Crystal record: K2HfF4BrCl (Cm)

This crystal was derived from K2HfF4Cl2 (C2/m) by replacing 50% of the Cl by Br in an ordered pattern.

How was it computed?
Our DFT code relaxed the cell in r2SCAN, with our DFT code's soft PAW datasets, plane waves to 500 eV, Gaussian smearing of 0.02 eV. That geometry also served for the hybrid HSE06 (our DFT code). A copy was also relaxed with PBEsol (our DFT code).

Computing times, on virtual CPUs of a shared AMD EPYC server
Method | k-points | One run
r2SCAN (our DFT code) | 5×5×5 | 86 s on 1 CPU
PBEsol (our DFT code) | 5×5×5 | 57 s on 1 CPU
r2SCAN+SOC (our DFT code) | 5×5×5 | 94 s on 2 CPUs
DD-PBE0 (our DFT code) | 3×3×3 | 78 s on 1 CPU
HSE06 (our DFT code) | 3×3×3 | 80 s on 1 CPU
One run is the wall time to compute the 9-atom cell from scratch, at fixed geometry with those k-points, plus any analysis of its bands, orbitals and charges, which differs between methods. One run of DD-PBE0 (our DFT code) leaves out the run for its permittivity. Semilocal runs correct the energies, forces and stresses of HSE06 (our DFT code) for a coarse k-mesh, and a single run's time leaves them out.

The formation energy's elemental references include the Br2 molecule. The HSE06 k-mesh is coarse, which can put its gap about 0.05 eV off.

Where are the atoms?
The crystal is monoclinic (Cm). Its primitive cell in extended XYZ format, in Å:
9
Lattice="6.259 -3.0338 0.069 6.259 3.0338 0.069 -0.3651 0 5.1166" pbc="T T T"
F 6.701 -1.58 1.348
F 5.416 1.592 3.907
F 5.416 -1.592 3.907
F 6.701 1.58 1.348
Br 2.124 0 4.259
Cl 10.136 0 1.018
K 4.512 0 1.909
K 7.656 0 3.305
Hf 12.468 0 0.155

What does the calculation predict?
Property | r2SCAN | HSE06 | PBEsol
Band gap (eV) | 5.78 | 6.74 | 5.27
Formation energy (eV/atom) | −3.160 | n/a | −2.904
Volume per atom (Å³) | 21.61 | n/a | 21.67
Mean static permittivity | 6.8 | n/a | 7.7
Bulk modulus (GPa) | n/a | n/a | 15
Harmonic-mean electron mass (m_e) | 3.344 | 2.268 | 2.316

In r2SCAN the gap is direct; the valence edge is mainly Br p; the conduction edge is mainly Hf d. In GPAW, PBEsol gives a harmonic-mean electron mass of 2.940 m_e (while in our DFT code it gives 2.316 m_e). The hybrid DD-PBE0 in our DFT code disagrees on the band gap, giving 9.05 eV.

What is known of its stability?
At 0 K, r2SCAN finds no imaginary vibration at the zone centre.